Relaxed structures: Mo3ReS8

In Mo3ReS8, every Mo atom was replaced by Ti or W. Each began in the structure of Mo3ReS8, and the atoms and the lattice relaxed within its symmetry.

W3ReS8 (P-6m2), unstable to distortion according to a learned potential, relaxed in PBE+D3(BJ) (VASP):
{"group": "P-6m2", "cell": {"a": 3.152, "c": 24.115}, "sites": [["Re", "1b", 0, 0, 0.5], ["S", "2g", 0, 0, 0.1861], ["S", "2g", 0, 0, 0.3168], ["S", "2h", "1/3", "2/3", 0.0653], ["S", "2h", "1/3", "2/3", 0.4354], ["W", "1a", 0, 0, 0], ["W", "2h", "1/3", "2/3", 0.2514]]}

Ti3ReS8 (P-6m2), held on the lattice of Mo3ReS8, spin-polarized, relaxed in PBE+D3(BJ) (VASP):
{"group": "P-6m2", "cell": {"a": 3.145, "c": 23.995}, "sites": [["Re", "1b", 0, 0, 0.5], ["S", "2g", 0, 0, 0.1908], ["S", "2g", 0, 0, 0.3198], ["S", "2h", "1/3", "2/3", 0.0646], ["S", "2h", "1/3", "2/3", 0.4353], ["Ti", "1a", 0, 0, 0], ["Ti", "2h", "1/3", "2/3", 0.2545]]}
